Trigonal Ba3HfMn2O9 from first principles

This crystal was modelled from Sr3HfMn2O9 (P-3m1) by replacing Sr by Ba.

We optimised the atoms and lattice with plane-wave HSE06 in VASP, keeping the symmetry. For comparison we relaxed it with r2SCAN (VASP) and the machine-learned potential SevenNet-l3i5.

Computing times, on virtual CPUs of a shared Intel Xeon server
Method | k-points | One run
HSE06 (VASP) | 3×3×2 | not given
r2SCAN (VASP) | 5×5×4 | not given
rSCAN (VASP) | 5×5×4 | not given
TASK (VASP) | 5×5×4 | not given
SCAN0 (VASP) | 3×3×2 | not given
SevenNet-l3i5 | n/a | under 1 s on 1 CPU
PBEsol+DMFT (w2dynamics) | 8×8×6 | 16 min on 8 CPUs
One run is the wall time to compute the 15-atom cell from scratch, at fixed geometry with those k-points, plus any analysis of its bands, orbitals and charges, which differs between methods. Semilocal runs correct the energies, forces and stresses of HSE06 (VASP) for a coarse k-mesh, and a single run's time leaves them out. DMFT's k-points and times are for primitive cells, which can have fewer atoms, and one run covers its bands and all the iterations of its loop.

To within 0.02 Å, the relaxed crystal has the higher symmetry P-3m1. In a test of crystals so near a higher symmetry, about one in twenty had stopped over 1 meV per atom short of its minimum. The formation energy's elemental references include antiferromagnetic fcc Mn. The HSE06 k-mesh is coarse, which can put its gap about 0.1 eV off. Bulk Ba3HfMn2O9 was computed with one antiparallel order, which can lower its symmetry. At its relaxed geometry under PBEsol, the parallel order ends about 120 meV per magnetic atom higher, and no other order was tried.

Method | Band gap (eV) | Formation energy (eV/atom) | Volume per atom (Å³) | Bulk modulus (GPa)
HSE06 | 2.82 | −2.654 | 12.51 | n/a
r2SCAN | 1.74 | −2.947 | 12.62 | n/a
SevenNet-l3i5 | n/a | n/a | 13.42 | 127

In HSE06 the gap is nearly direct; the conduction edge is mainly Mn d. SCAN0 typically makes a semiconductor's gap 0.7 eV too wide. The hybrid SCAN0 in the program VASP disagrees on the band gap, giving 3.87 eV. Dynamical mean-field theory (PBEsol+DMFT in w2dynamics; U = 6.8 eV and J = 0.76 eV on Mn d; a static U of 8 eV on O p) describes the paramagnet at 600 K. Such results depend on U and J, and a gap is typically 0.6 eV off. The paramagnet is an insulator, whose states are 53% Mn d just below the gap and 69% just above. It has a gap of about 1.8 eV and unscreened d moments of up to 3.0 μB.

At 0 K, SevenNet-l3i5 finds no imaginary vibration in a supercell of 60 atoms.

The crystal is trigonal (P3m1). Its primitive cell in POSCAR format:
Ba3HfMn2O9
1.0
5.6102 0 0
-2.8051 4.8586 0
0 0 6.8859
O Mn Ba Hf
9 2 3 1
Direct
0.5 0 0.0001
0 0.5 0.0001
0.5 0.5 0.0001
0.1735 0.8265 0.6749
0.8264 0.1736 0.3251
0.1735 0.3471 0.6749
0.8264 0.6529 0.3251
0.6529 0.8265 0.6749
0.3471 0.1736 0.3251
0.3333 0.6667 0.8362
0.6667 0.3333 0.1637
0 0 0
0.3333 0.6667 0.3218
0.6667 0.3333 0.6782
0 0 0.5